SrCaZrMnO6 (Pmmm)

This crystal was modelled from Sr2TiMnO6 (P4/mmm; itself made from SrTiO3 by substitution) by replacing 50% of the Sr by Ca in an ordered pattern, then replacing Ti by Zr.

How was it computed?
PBEsol: plane-wave DFT (VASP), gave the structure
MACE-MPA-0: machine-learned potential, relaxed for itself

Computing times, on virtual CPUs of a shared server
Method | k-points | One run
PBEsol (VASP) | 6×6×8 | 4.1 min on 6 CPUs
MACE-MPA-0 | n/a | under 1 s on 1 CPU
One run is the wall time to compute the 10-atom cell from scratch, at fixed geometry with those k-points, plus any analysis of its bands, orbitals and charges, which differs between methods.

A machine-learned potential finds that this structure, once disturbed, distorts and gains at least 46 meV per atom. The density of states is a broadened average over interpolated bands, and can be 20% or more from the value at the Fermi level itself. The orbitals' densities at the program's own Fermi level add up to more than the PBEsol density of states. Two such values in three are over 10% too low, and some by half. PBEsol often misses the gap of magnetic compounds like this one. The formation energy's elemental references include antiferromagnetic fcc Mn. The spins were started parallel, and another order may lie lower.

Where are the atoms?
The crystal is orthorhombic (Pmmm). Its primitive cell in JSON:
{"lattice_angstrom": [[0.0, 0.0, -5.5212], [0.0, 5.508, 0.0], [4.0066, 0.0, 0.0]], "species": ["O", "O", "O", "O", "O", "O", "Zr", "Mn", "Ca", "Sr"], "fractional": [[0.7398, 0.7359, 0.5], [0.7398, 0.2641, 0.5], [0.5, 0.5, 0.0], [0.2602, 0.2641, 0.5], [0.2602, 0.7359, 0.5], [0.0, 0.0, 0.0], [0.0, 0.0, 0.5], [0.5, 0.5, 0.5], [0.0, 0.5, 0.0], [0.5, 0.0, 0.0]]}

What does the calculation predict?
Method | Formation energy (eV/atom) | Spin moment per atom (μB) | Volume per atom (Å³) | Density of states at E_F (states/eV per atom)
PBEsol | −2.822 | 0.30 | 12.18 | 0.06
MACE-MPA-0 | n/a | n/a | 12.90 | n/a

It has no band gap in PBEsol, and the states at the Fermi level are mainly Mn d and O p.

What is known of its stability?
At 0 K, MACE-MPA-0 finds it unstable, with imaginary vibration at the zone centre (down to 165i cm⁻¹).